Relaxed structures: Rb2LaInO4

In Rb2LaInO4, a fraction x of the Rb atoms was replaced by Tl. Every composition used one cell of 16 atoms with 4 of these sites, and the atoms and the lattice relaxed.

Rb2LaInO4 (P2/m), relaxed in HSE06 (VASP):
{"group": "P2/m", "cell": {"a": 6.069, "b": 3.564, "c": 6.843, "beta": 107.65}, "sites": [["In", "1g", 0.5, 0, 0.5], ["La", "1f", 0, 0.5, 0.5], ["O", "2m", 0.246, 0, 0.6801], ["O", "2n", 0.2907, 0.5, 0.3206], ["Rb", "1a", 0, 0, 0], ["Rb", "1e", 0.5, 0.5, 0]]}

Rb3TlLa2In2O8 (C2/m), unstable to distortion according to a learned potential, relaxed in PBEsol (VASP):
{"group": "C2/m", "cell": {"a": 12.123, "b": 7.115, "c": 7.546, "beta": 121.83}, "sites": [["In", "2c", 0, 0, 0.5], ["In", "2d", 0, 0.5, 0.5], ["La", "4f", 0.25, 0.25, 0.5], ["O", "4i", 0.218, 0.5, 0.6819], ["O", "4i", 0.2186, 0, 0.6807], ["O", "8j", 0.0138, 0.2488, 0.3174], ["Rb", "2b", 0, 0.5, 0], ["Rb", "4e", 0.25, 0.25, 0], ["Tl", "2a", 0, 0, 0]]}

Rb3TlLa2In2O8 (C2/m), unstable to distortion according to a learned potential, relaxed in r2SCAN (VASP):
{"group": "C2/m", "cell": {"a": 12.195, "b": 7.139, "c": 7.612, "beta": 121.79}, "sites": [["In", "2c", 0, 0, 0.5], ["In", "2d", 0, 0.5, 0.5], ["La", "4f", 0.25, 0.25, 0.5], ["O", "4i", 0.216, 0.5, 0.6802], ["O", "4i", 0.2168, 0, 0.6792], ["O", "8j", 0.0141, 0.249, 0.319], ["Rb", "2b", 0, 0.5, 0], ["Rb", "4e", 0.25, 0.25, 0], ["Tl", "2a", 0, 0, 0]]}

RbTlLaInO4 (P2/m), relaxed in HSE06 (VASP):
{"group": "P2/m", "cell": {"a": 6.112, "b": 3.556, "c": 6.773, "beta": 107.59}, "sites": [["In", "1g", 0.5, 0, 0.5], ["La", "1f", 0, 0.5, 0.5], ["O", "2m", 0.2456, 0, 0.6777], ["O", "2n", 0.2928, 0.5, 0.3207], ["Rb", "1e", 0.5, 0.5, 0], ["Tl", "1a", 0, 0, 0]]}

RbTlLaInO4 (P2/m), relaxed in PBEsol (VASP):
{"group": "P2/m", "cell": {"a": 6.093, "b": 3.544, "c": 6.691, "beta": 107.67}, "sites": [["In", "1g", 0.5, 0, 0.5], ["La", "1f", 0, 0.5, 0.5], ["O", "2m", 0.2435, 0, 0.6809], ["O", "2n", 0.2924, 0.5, 0.3186], ["Rb", "1e", 0.5, 0.5, 0], ["Tl", "1a", 0, 0, 0]]}

RbTlLaInO4 (P2/m), relaxed in r2SCAN (VASP):
{"group": "P2/m", "cell": {"a": 6.129, "b": 3.558, "c": 6.755, "beta": 107.67}, "sites": [["In", "1g", 0.5, 0, 0.5], ["La", "1f", 0, 0.5, 0.5], ["O", "2m", 0.2461, 0, 0.679], ["O", "2n", 0.293, 0.5, 0.32], ["Rb", "1e", 0.5, 0.5, 0], ["Tl", "1a", 0, 0, 0]]}

RbTl3La2In2O8 (C2/m), unstable to distortion according to a learned potential, relaxed in PBEsol (VASP):
{"group": "C2/m", "cell": {"a": 12.1, "b": 7.097, "c": 7.509, "beta": 121.89}, "sites": [["In", "4f", 0.25, 0.25, 0.5], ["La", "2c", 0, 0, 0.5], ["La", "2d", 0, 0.5, 0.5], ["O", "4i", 0.2359, 0.5, 0.6807], ["O", "4i", 0.2369, 0, 0.6812], ["O", "8j", 0.0326, 0.2493, 0.3193], ["Rb", "2a", 0, 0, 0], ["Tl", "2b", 0, 0.5, 0], ["Tl", "4e", 0.25, 0.25, 0]]}

RbTl3La2In2O8 (C2/m), unstable to distortion according to a learned potential, relaxed in r2SCAN (VASP):
{"group": "C2/m", "cell": {"a": 12.186, "b": 7.126, "c": 7.576, "beta": 121.86}, "sites": [["In", "4f", 0.25, 0.25, 0.5], ["La", "2c", 0, 0, 0.5], ["La", "2d", 0, 0.5, 0.5], ["O", "4i", 0.2356, 0.5, 0.6792], ["O", "4i", 0.2366, 0, 0.6799], ["O", "8j", 0.0347, 0.2494, 0.3213], ["Rb", "2a", 0, 0, 0], ["Tl", "2b", 0, 0.5, 0], ["Tl", "4e", 0.25, 0.25, 0]]}

Tl2LaInO4 (P2/m), relaxed in HSE06 (VASP):
{"group": "P2/m", "cell": {"a": 6.054, "b": 3.551, "c": 6.811, "beta": 107.95}, "sites": [["In", "1g", 0.5, 0, 0.5], ["La", "1f", 0, 0.5, 0.5], ["O", "2m", 0.2482, 0, 0.6769], ["O", "2n", 0.2932, 0.5, 0.3222], ["Tl", "1a", 0, 0, 0], ["Tl", "1e", 0.5, 0.5, 0]]}

Tl2LaInO4 (P2/m), relaxed in PBEsol (VASP):
{"group": "P2/m", "cell": {"a": 6.016, "b": 3.542, "c": 6.728, "beta": 108.26}, "sites": [["In", "1g", 0.5, 0, 0.5], ["La", "1f", 0, 0.5, 0.5], ["O", "2m", 0.2471, 0, 0.6802], ["O", "2n", 0.2922, 0.5, 0.3197], ["Tl", "1a", 0, 0, 0], ["Tl", "1e", 0.5, 0.5, 0]]}

Tl2LaInO4 (P2/m), relaxed in r2SCAN (VASP):
{"group": "P2/m", "cell": {"a": 6.066, "b": 3.558, "c": 6.781, "beta": 108.16}, "sites": [["In", "1g", 0.5, 0, 0.5], ["La", "1f", 0, 0.5, 0.5], ["O", "2m", 0.2491, 0, 0.6782], ["O", "2n", 0.2931, 0.5, 0.3211], ["Tl", "1a", 0, 0, 0], ["Tl", "1e", 0.5, 0.5, 0]]}
